Relaxed structures: InAlPAs

In InAlPAs, one As atom in 10 was replaced by S, Se or Sb. All runs used one cell of 40 atoms, in which the atoms and the lattice relaxed.

InAlPAs (I212121), relaxed in r2SCAN:
{"group": "I2_12_12_1", "cell": {"a": 5.785, "b": 5.79, "c": 11.529}, "sites": [["Al", "4c", 0, 0.25, 0.8802], ["As", "4a", 0.2217, 0.5, 0.75], ["In", "4c", 0, 0.25, 0.3777], ["P", "4b", 0.25, 0.0258, 0]]}

InAlPAs (I212121), relaxed in r2SCAN+SOC:
{"group": "I2_12_12_1", "cell": {"a": 5.784, "b": 5.789, "c": 11.528}, "sites": [["Al", "4c", 0, 0.25, 0.8802], ["As", "4a", 0.2219, 0.5, 0.75], ["In", "4c", 0, 0.25, 0.3778], ["P", "4b", 0.25, 0.0258, 0]]}

InAlPAs (I212121), relaxed in LC-ωPBE:
{"group": "I2_12_12_1", "cell": {"a": 5.705, "b": 5.708, "c": 11.38}, "sites": [["Al", "4c", 0, 0.25, 0.8799], ["As", "4a", 0.225, 0.5, 0.75], ["In", "4c", 0, 0.25, 0.3778], ["P", "4b", 0.25, 0.0225, 0]]}

InAlPAs (I212121), relaxed in HSE06:
{"group": "I2_12_12_1", "cell": {"a": 5.785, "b": 5.789, "c": 11.531}, "sites": [["Al", "4c", 0, 0.25, 0.8804], ["As", "4a", 0.2224, 0.5, 0.75], ["In", "4c", 0, 0.25, 0.3778], ["P", "4b", 0.25, 0.0251, 0]]}

S substituting for As in InAlPAs (I212121), 1 in 10, relaxed in r2SCAN:
40
Lattice="8.6916 2.897 5.7495 -8.6846 -2.9205 5.7507 2.8782 -8.6713 -5.7307" pbc="T T T"
Al 2.878 -7.197 -4.323
S 1.613 -5.774 -2.864
In -0.043 -7.283 -1.355
In 5.796 -7.242 -1.387
Al 2.884 -4.359 -1.399
Al -2.916 -10.129 -1.337
P -4.371 -8.832 0.043
P 1.453 -8.837 0.018
P -1.442 -5.63 -0.002
P 4.315 -5.648 -0.014
P 1.438 -3.068 -0.022
P 10.115 -5.591 0.064
In -2.868 -7.256 1.405
In 2.893 -7.236 1.423
Al 0.004 -4.346 1.385
Al 5.753 -4.332 1.373
In 2.88 -1.443 1.376
As -1.277 -8.705 2.899
As -4.513 -5.835 2.869
As 1.277 -5.796 2.889
As 7.046 -5.781 2.876
As -1.293 -2.914 2.883
As 4.484 -2.88 2.873
As 1.272 0.003 2.881
As 7.092 0.018 2.908
In 2.901 -4.353 4.348
Al 0.004 -7.248 4.39
In -2.907 -4.37 4.355
Al 0.004 -1.473 4.372
Al 5.785 -1.453 4.373
P -1.45 -5.966 5.772
P -4.341 -2.76 5.753
P 1.464 -2.758 5.761
P 4.35 -0.163 5.76
In -0.04 -4.313 7.111
Al -2.879 -1.475 7.12
Al 2.905 -1.456 7.141
In 5.797 1.435 7.155
As 1.622 -0.004 8.635
In 0.014 -1.432 10.13

S substituting for As in InAlPAs (I212121), 1 in 10, relaxed in PBEsol:
40
Lattice="8.6569 2.8823 5.7403 -8.6523 -2.9034 5.7439 2.8738 -8.6417 -5.7251" pbc="T T T"
Al 2.869 -7.171 -4.317
S 1.595 -5.757 -2.861
In -0.038 -7.252 -1.358
In 5.778 -7.221 -1.389
Al 2.872 -4.348 -1.399
Al -2.897 -10.086 -1.329
P -4.35 -8.788 0.045
P 1.455 -8.793 0.012
P -1.432 -5.613 -0.006
P 4.301 -5.64 -0.02
P 1.435 -3.049 -0.025
P 10.081 -5.584 0.062
In -2.849 -7.226 1.401
In 2.887 -7.209 1.42
Al 0.008 -4.328 1.378
Al 5.73 -4.318 1.362
In 2.868 -1.438 1.372
As -1.27 -8.674 2.892
As -4.488 -5.811 2.863
As 1.279 -5.774 2.883
As 7.024 -5.761 2.867
As -1.294 -2.907 2.879
As 4.464 -2.87 2.865
As 1.268 -0.002 2.878
As 7.072 0.021 2.905
In 2.893 -4.338 4.342
Al 0.007 -7.221 4.386
In -2.895 -4.355 4.354
Al 0.002 -1.473 4.373
Al 5.764 -1.447 4.367
P -4.324 -2.755 5.744
P 4.334 -0.156 5.749
P -1.441 -5.937 5.763
P 1.461 -2.758 5.755
In -0.037 -4.299 7.109
Al -2.867 -1.465 7.103
Al 2.896 -1.45 7.127
In 5.773 1.427 7.146
As 1.615 0 8.622
In 0.016 -1.418 10.119

S substituting for As in InAlPAs (I212121), 1 in 10, relaxed in r2SCAN+SOC:
40
Lattice="8.6888 2.8972 5.7517 -8.6815 -2.9213 5.7527 2.875 -8.6666 -5.7322" pbc="T T T"
Al 2.875 -7.193 -4.324
S 1.611 -5.77 -2.864
In -0.044 -7.28 -1.356
In 5.792 -7.238 -1.387
Al 2.882 -4.356 -1.399
Al -2.917 -10.125 -1.337
P -4.371 -8.828 0.044
P 1.45 -8.832 0.019
P -1.443 -5.628 -0.001
P 4.312 -5.646 -0.013
P 1.436 -3.066 -0.021
P 10.11 -5.587 0.065
In -2.868 -7.254 1.405
In 2.891 -7.233 1.423
Al 0.004 -4.344 1.385
Al 5.75 -4.329 1.374
In 2.878 -1.442 1.376
As -1.279 -8.702 2.901
As -4.511 -5.834 2.87
As 1.276 -5.794 2.891
As 7.042 -5.777 2.878
As -1.294 -2.913 2.884
As 4.48 -2.878 2.874
As 1.272 0.003 2.882
As 7.09 0.018 2.91
In 2.899 -4.351 4.35
Al 0.002 -7.245 4.393
In -2.907 -4.369 4.357
Al 0.003 -1.473 4.374
Al 5.783 -1.452 4.375
P -1.451 -5.964 5.774
P -4.339 -2.761 5.755
P 1.463 -2.757 5.764
P 4.349 -0.162 5.763
In -0.04 -4.312 7.112
Al -2.878 -1.476 7.123
Al 2.904 -1.455 7.143
In 5.795 1.435 7.158
As 1.621 -0.004 8.638
In 0.014 -1.432 10.134

S substituting for As in InAlPAs (I212121), 1 in 10, relaxed in HSE06:
40
Lattice="8.6716 2.884 5.7494 -8.6675 -2.9101 5.7563 2.8796 -8.6536 -5.7321" pbc="T T T"
Al 2.873 -7.177 -4.329
S 1.602 -5.765 -2.864
In 5.787 -7.233 -1.383
Al 2.878 -4.359 -1.393
Al -2.897 -10.099 -1.33
In -0.037 -7.266 -1.33
P -4.358 -8.807 0.044
P 1.457 -8.822 0.021
P -1.443 -5.619 0.003
P 4.313 -5.644 -0.014
P 1.437 -3.063 -0.021
P 10.101 -5.589 0.058
In -2.861 -7.241 1.405
In 2.894 -7.223 1.421
Al 0.004 -4.337 1.385
Al 5.747 -4.326 1.37
In 2.872 -1.44 1.371
As -1.275 -8.691 2.9
As -4.501 -5.823 2.875
As 1.282 -5.785 2.891
As 7.047 -5.766 2.879
As -1.299 -2.911 2.886
As 4.473 -2.875 2.87
As 1.267 0.003 2.878
As 7.089 0.009 2.908
Al 0.006 -7.236 4.395
In -2.904 -4.363 4.368
In 2.9 -4.343 4.356
Al 0.002 -1.473 4.377
Al 5.775 -1.453 4.377
P -1.447 -5.954 5.772
P -4.333 -2.758 5.757
P 1.467 -2.749 5.76
P 4.341 -0.162 5.76
In -0.036 -4.301 7.096
Al -2.87 -1.478 7.122
Al 2.902 -1.453 7.142
In 5.785 1.43 7.151
As 1.616 -0.005 8.64
In 0.017 -1.432 10.142

Se substituting for As in InAlPAs (I212121), 1 in 10, relaxed in r2SCAN:
40
Lattice="8.7042 2.9046 5.7668 -8.7013 -2.9141 5.7673 2.8911 -8.698 -5.7592" pbc="T T T"
Al 2.934 -7.278 -4.41
Se 1.596 -5.795 -2.88
Al -2.909 -10.159 -1.364
In 5.811 -7.252 -1.398
In -0.082 -7.332 -1.321
Al 2.933 -4.314 -1.345
P 1.463 -8.863 0.018
P -4.356 -8.848 0.012
P 4.344 -5.659 0
P -1.455 -5.641 0.011
P 10.141 -5.633 0.022
P 1.442 -3.055 -0.001
In -2.889 -7.265 1.416
In 2.9 -7.249 1.42
Al 0.005 -4.354 1.39
Al 5.782 -4.342 1.381
In 2.9 -1.443 1.395
As -1.282 -8.713 2.894
As -4.521 -5.82 2.875
As 1.284 -5.806 2.89
As 7.071 -5.808 2.871
As -1.289 -2.911 2.887
As 4.504 -2.893 2.882
As 1.29 0.004 2.891
As 7.088 0.014 2.912
Al 0.005 -7.258 4.388
In -2.91 -4.361 4.358
In 2.904 -4.358 4.353
Al 0.002 -1.462 4.378
Al 5.792 -1.458 4.389
P -1.459 -5.974 5.764
P -4.347 -2.757 5.767
P 1.465 -2.75 5.76
P 4.354 -0.158 5.773
In -0.084 -4.281 7.087
Al -2.895 -1.465 7.146
Al 2.901 -1.447 7.153
In 5.811 1.438 7.17
As 1.62 0.001 8.655
In 0.013 -1.441 10.138

Se substituting for As in InAlPAs (I212121), 1 in 10, relaxed in PBEsol:
40
Lattice="8.6716 2.8912 5.7573 -8.67 -2.8997 5.7592 2.8848 -8.6681 -5.7514" pbc="T T T"
Al 2.925 -7.251 -4.404
Se 1.583 -5.776 -2.875
Al -2.893 -10.118 -1.356
In 5.794 -7.229 -1.398
In -0.078 -7.305 -1.322
Al 2.923 -4.302 -1.342
P -4.337 -8.805 0.013
P 1.463 -8.823 0.016
P 4.331 -5.65 -0.003
P -1.446 -5.626 0.009
P 10.106 -5.625 0.021
P 1.438 -3.036 -0.002
In -2.873 -7.237 1.414
In 2.893 -7.223 1.418
Al 0.007 -4.337 1.384
Al 5.76 -4.327 1.373
In 2.888 -1.438 1.391
As -1.276 -8.683 2.888
As -4.498 -5.797 2.868
As 1.285 -5.784 2.884
As 7.049 -5.79 2.862
As -1.29 -2.904 2.883
As 4.484 -2.883 2.875
As 1.287 0.001 2.889
As 7.067 0.016 2.909
In 2.896 -4.343 4.347
Al 0.007 -7.232 4.384
In -2.9 -4.346 4.355
Al 0 -1.46 4.376
Al 5.771 -1.454 4.384
P -1.453 -5.946 5.754
P -4.331 -2.753 5.758
P 1.463 -2.749 5.752
P 4.339 -0.15 5.762
In -0.082 -4.267 7.082
Al -2.883 -1.458 7.13
Al 2.891 -1.441 7.138
In 5.789 1.431 7.16
As 1.612 0.004 8.642
In 0.014 -1.43 10.125

Se substituting for As in InAlPAs (I212121), 1 in 10, relaxed in r2SCAN+SOC:
40
Lattice="8.7029 2.9059 5.7675 -8.6994 -2.9156 5.7671 2.8877 -8.6948 -5.7591" pbc="T T T"
Al 2.931 -7.275 -4.41
Se 1.594 -5.792 -2.88
Al -2.911 -10.157 -1.365
In 5.807 -7.248 -1.398
In -0.083 -7.33 -1.322
Al 2.932 -4.312 -1.344
P 1.461 -8.86 0.019
P -4.357 -8.846 0.012
P 4.341 -5.656 0.001
P -1.456 -5.641 0.012
P 10.136 -5.629 0.023
P 1.441 -3.053 0
In -2.89 -7.265 1.416
In 2.897 -7.247 1.42
Al 0.004 -4.353 1.39
Al 5.779 -4.339 1.382
In 2.899 -1.442 1.394
As -1.284 -8.711 2.895
As -4.52 -5.82 2.875
As 1.283 -5.804 2.89
As 7.068 -5.805 2.872
As -1.29 -2.91 2.887
As 4.501 -2.891 2.883
As 1.29 0.005 2.891
As 7.087 0.015 2.912
Al 0.003 -7.256 4.388
In -2.91 -4.36 4.357
In 2.903 -4.357 4.353
Al 0.001 -1.461 4.378
Al 5.79 -1.456 4.39
P -1.46 -5.972 5.765
P -4.346 -2.758 5.767
P 1.465 -2.749 5.761
P 4.354 -0.156 5.774
In -0.084 -4.28 7.086
Al -2.894 -1.466 7.147
Al 2.901 -1.446 7.154
In 5.81 1.44 7.171
As 1.619 0.002 8.655
In 0.012 -1.441 10.138

Se substituting for As in InAlPAs (I212121), 1 in 10, relaxed in HSE06:
40
Lattice="8.6915 2.9 5.7624 -8.6885 -2.9097 5.7627 2.8865 -8.6837 -5.7545" pbc="T T T"
Al 2.926 -7.264 -4.409
Se 1.581 -5.785 -2.878
Al -2.903 -10.139 -1.359
In 5.802 -7.241 -1.391
In -0.086 -7.324 -1.303
Al 2.927 -4.311 -1.341
P -4.352 -8.832 0.012
P 1.463 -8.848 0.018
P 4.338 -5.653 -0.001
P -1.455 -5.632 0.012
P 10.126 -5.626 0.022
P 1.441 -3.049 -0.001
In -2.884 -7.257 1.406
In 2.897 -7.238 1.414
Al 0.004 -4.345 1.386
Al 5.773 -4.334 1.376
In 2.894 -1.439 1.385
As -1.284 -8.702 2.891
As -4.507 -5.814 2.873
As 1.287 -5.795 2.888
As 7.066 -5.795 2.869
As -1.295 -2.908 2.886
As 4.492 -2.886 2.878
As 1.29 0.004 2.888
As 7.086 0.015 2.911
Al 0.004 -7.249 4.387
In -2.907 -4.356 4.364
In 2.902 -4.35 4.356
Al 0.001 -1.462 4.378
Al 5.784 -1.454 4.389
P -1.457 -5.964 5.76
P -4.34 -2.755 5.762
P 1.468 -2.744 5.756
P 4.349 -0.155 5.769
In -0.087 -4.267 7.065
Al -2.887 -1.466 7.136
Al 2.901 -1.445 7.146
In 5.802 1.438 7.157
As 1.615 0.001 8.65
In 0.015 -1.438 10.14

Sb substituting for As in InAlPAs (I212121), 1 in 10, relaxed in r2SCAN:
40
Lattice="8.7108 2.9112 5.791 -8.7109 -2.9018 5.7864 2.9035 -8.7236 -5.7958" pbc="T T T"
Al 2.973 -7.349 -4.508
Sb 1.611 -5.815 -2.899
Al -2.897 -10.193 -1.416
In 5.809 -7.252 -1.415
In -0.074 -7.331 -1.339
Al 2.971 -4.278 -1.293
P 10.168 -5.696 -0.052
P -4.327 -8.87 -0.044
P 1.454 -8.891 0.022
P -1.479 -5.663 0.033
P 4.384 -5.658 0.035
P 1.453 -3.027 0.038
In -2.934 -7.265 1.434
In 2.899 -7.263 1.414
Al -0.001 -4.358 1.393
Al 5.834 -4.359 1.403
In 2.929 -1.45 1.441
As -1.3 -8.707 2.886
As -4.523 -5.778 2.896
As 1.289 -5.81 2.89
As 7.102 -5.841 2.884
As -1.276 -2.89 2.889
As 4.534 -2.918 2.903
As 1.316 0.007 2.892
As 7.06 -0.003 2.896
Al -0.002 -7.262 4.387
In 2.899 -4.358 4.366
In -2.902 -4.333 4.351
Al 5.8 -1.46 4.414
Al 0.001 -1.427 4.385
P -1.473 -5.96 5.752
P -4.354 -2.753 5.787
P 1.451 -2.728 5.756
P 4.352 -0.143 5.788
In -0.076 -4.29 7.12
Al -2.921 -1.449 7.188
Al 2.891 -1.44 7.166
In 5.821 1.455 7.193
As 1.605 -0.004 8.677
In 0.001 -1.479 10.132

Sb substituting for As in InAlPAs (I212121), 1 in 10, relaxed in PBEsol:
40
Lattice="8.6803 2.9008 5.7808 -8.6803 -2.8919 5.7764 2.8932 -8.6927 -5.7853" pbc="T T T"
Al 2.963 -7.323 -4.506
Sb 1.607 -5.795 -2.894
Al -2.887 -10.157 -1.409
In 5.79 -7.226 -1.412
In -0.073 -7.305 -1.336
Al 2.961 -4.263 -1.284
P 10.131 -5.685 -0.052
P 1.449 -8.852 0.023
P -4.311 -8.828 -0.044
P -1.474 -5.653 0.034
P 4.37 -5.647 0.036
P 1.446 -3.008 0.038
In -2.926 -7.239 1.433
In 2.889 -7.237 1.412
Al -0.001 -4.345 1.386
Al 5.815 -4.343 1.398
In 2.918 -1.444 1.439
As -1.297 -8.675 2.881
As -4.508 -5.757 2.891
As 1.287 -5.79 2.885
As 7.082 -5.821 2.879
As -1.273 -2.88 2.884
As 4.515 -2.908 2.897
As 1.314 0.01 2.887
As 7.037 -0.005 2.891
In -2.892 -4.317 4.343
Al -0.002 -7.236 4.384
In 2.888 -4.342 4.358
Al 5.779 -1.457 4.411
Al 0.001 -1.42 4.38
P -1.469 -5.931 5.741
P 1.445 -2.726 5.745
P -4.339 -2.752 5.777
P 4.337 -0.135 5.778
In -0.075 -4.276 7.108
Al 2.88 -1.435 7.149
Al -2.911 -1.444 7.172
In 5.801 1.448 7.18
As 1.596 -0.004 8.663
In 0 -1.477 10.113

Sb substituting for As in InAlPAs (I212121), 1 in 10, relaxed in r2SCAN+SOC:
40
Lattice="8.7092 2.9105 5.7902 -8.7092 -2.9012 5.7856 2.903 -8.7217 -5.7949" pbc="T T T"
Al 2.973 -7.348 -4.507
Sb 1.61 -5.814 -2.899
Al -2.896 -10.191 -1.416
In 5.808 -7.251 -1.414
In -0.074 -7.329 -1.338
Al 2.97 -4.277 -1.293
P 10.166 -5.696 -0.051
P -4.326 -8.867 -0.044
P 1.454 -8.888 0.022
P -1.479 -5.663 0.033
P 4.383 -5.657 0.035
P 1.452 -3.026 0.037
In -2.934 -7.263 1.433
In 2.899 -7.262 1.413
Al -0.001 -4.358 1.393
Al 5.833 -4.358 1.403
In 2.928 -1.449 1.441
As -1.3 -8.705 2.885
As -4.521 -5.777 2.896
As 1.289 -5.809 2.889
As 7.101 -5.84 2.884
As -1.276 -2.889 2.889
As 4.533 -2.917 2.902
As 1.316 0.006 2.891
As 7.059 -0.003 2.896
Al -0.002 -7.26 4.386
In 2.899 -4.357 4.365
In -2.901 -4.333 4.351
Al 5.798 -1.46 4.413
Al 0.001 -1.426 4.384
P -1.473 -5.958 5.752
P -4.353 -2.753 5.786
P 1.451 -2.728 5.755
P 4.351 -0.142 5.787
In -0.076 -4.29 7.12
Al -2.92 -1.448 7.187
Al 2.891 -1.44 7.165
In 5.819 1.454 7.192
As 1.604 -0.004 8.676
In 0.001 -1.479 10.13

Sb substituting for As in InAlPAs (I212121), 1 in 10, relaxed in LC-ωPBE:
40
Lattice="8.5879 2.8689 5.7148 -8.5879 -2.8607 5.7107 2.8627 -8.5986 -5.719" pbc="T T T"
Al 2.93 -7.242 -4.442
Sb 1.571 -5.732 -2.861
Al -2.857 -10.047 -1.4
In 5.728 -7.149 -1.393
In -0.072 -7.227 -1.319
Al 2.929 -4.22 -1.282
P -4.267 -8.723 -0.042
P 1.434 -8.745 0.023
P -1.458 -5.603 0.033
P 4.322 -5.597 0.035
P 10.024 -5.633 -0.049
P 1.433 -2.966 0.036
In -2.894 -7.162 1.414
In 2.859 -7.159 1.394
Al -0.001 -4.297 1.378
Al 5.752 -4.296 1.389
In 2.887 -1.429 1.419
As -1.301 -8.582 2.85
As 7.022 -5.758 2.847
As -4.44 -5.696 2.858
As 1.29 -5.727 2.852
As 4.45 -2.876 2.864
As -1.277 -2.849 2.85
As 1.317 0.007 2.854
As 6.981 -0.003 2.858
Al -0.001 -7.158 4.326
In -2.861 -4.271 4.296
In 2.858 -4.296 4.311
Al 0.001 -1.406 4.323
Al 5.718 -1.441 4.352
P -1.453 -5.855 5.677
P -4.292 -2.732 5.711
P 1.43 -2.708 5.679
P 4.292 -0.123 5.712
In -0.073 -4.229 7.026
Al -2.88 -1.428 7.099
Al 2.851 -1.42 7.076
In 5.738 1.434 7.097
As 1.562 -0.004 8.564
In 0.002 -1.459 10.002

Sb substituting for As in InAlPAs (I212121), 1 in 10, relaxed in HSE06:
40
Lattice="8.7092 2.91 5.7911 -8.7093 -2.9008 5.7866 2.9031 -8.7209 -5.7958" pbc="T T T"
Al 2.971 -7.345 -4.508
Sb 1.609 -5.813 -2.899
Al -2.896 -10.189 -1.413
In 5.809 -7.251 -1.414
In -0.073 -7.328 -1.339
Al 2.969 -4.279 -1.293
P -4.327 -8.862 -0.043
P 1.454 -8.883 0.021
P -1.478 -5.666 0.032
P 4.383 -5.661 0.034
P 10.166 -5.698 -0.05
P 1.453 -3.023 0.036
In -2.933 -7.263 1.433
In 2.899 -7.261 1.413
Al -0.001 -4.358 1.391
Al 5.832 -4.357 1.401
In 2.927 -1.449 1.439
As -1.302 -8.704 2.886
As -4.519 -5.777 2.896
As 1.292 -5.809 2.89
As 7.104 -5.839 2.884
As -1.28 -2.89 2.889
As 4.529 -2.916 2.902
As 1.318 0.006 2.892
As 7.064 -0.003 2.896
Al -0.002 -7.26 4.389
In 2.899 -4.357 4.367
In -2.901 -4.333 4.353
Al 5.799 -1.46 4.416
Al 0.001 -1.427 4.387
P -1.472 -5.953 5.753
P -4.353 -2.756 5.787
P 1.45 -2.732 5.756
P 4.351 -0.139 5.788
In -0.074 -4.29 7.121
Al -2.919 -1.448 7.186
Al 2.891 -1.44 7.165
In 5.819 1.454 7.193
As 1.601 -0.003 8.678
In 0.001 -1.478 10.134
